Sb2AsP9 (P1)

This crystal was derived from AsP3 (Pm) by replacing 66.7% of the As by Sb in an ordered pattern.

rVV10: plane-wave DFT (our DFT code), gave the structure
mTASK: meta-GGA DFT (VASP), at the rVV10 geometry

Computing times, on virtual CPUs of a shared AMD EPYC server
Method | k-points | One run
rVV10 (our DFT code) | 6×5×5 | 1.7 min on 1 CPU
mTASK (VASP) | 6×5×5 | not given
One run is the wall time to compute the 12-atom cell from scratch, at fixed geometry with those k-points, plus any analysis of its bands, orbitals and charges, which differs between methods.

The formation energy's elemental references include orthorhombic P. mTASK is a more strongly nonlocal form of the meta-GGA TASK, made for the gaps of low-dimensional materials. The density of states is a broadened average over interpolated bands, and can be 20% or more from the value at the Fermi level itself. The geometry comes from the rVV10 functional, which tends to make lattice constants too large, by up to about 3%.

The crystal is triclinic (P1). Its primitive cell in POSCAR format:
Sb2AsP9
1.0
2.035 -3.6247 -3.9807
-4.2297 3.6048 -3.9119
6.2747 3.623 -0.0413
P Sb As
9 2 1
Direct
0.7206 0.5764 0.1412
0.0457 0.2444 0.8012
0.3817 0.9213 0.4676
0.3418 0.669 0.1712
0.6713 0.3335 0.8328
0.9984 0.0049 0.4991
0.3807 0.8935 0.9898
0.7162 0.5551 0.6443
0.0351 0.2313 0.3176
0.9417 0.9551 0.9892
0.2854 0.6285 0.6533
0.6406 0.3091 0.3296

At 0 K, rVV10 finds no imaginary vibration at the zone centre. In rVV10 it is unstable against its elements.

Method | Formation energy (eV/atom) | Volume per atom (Å³) | Density of states within 0.4 eV of E_F (states/eV per atom)
rVV10 | 0.103 | 22.43 | 0.22
mTASK | n/a | n/a | 0.13

It has no band gap in rVV10. r2SCAN+D3(BJ) in our DFT code has no result, as its relaxation didn't settle in 14 steps.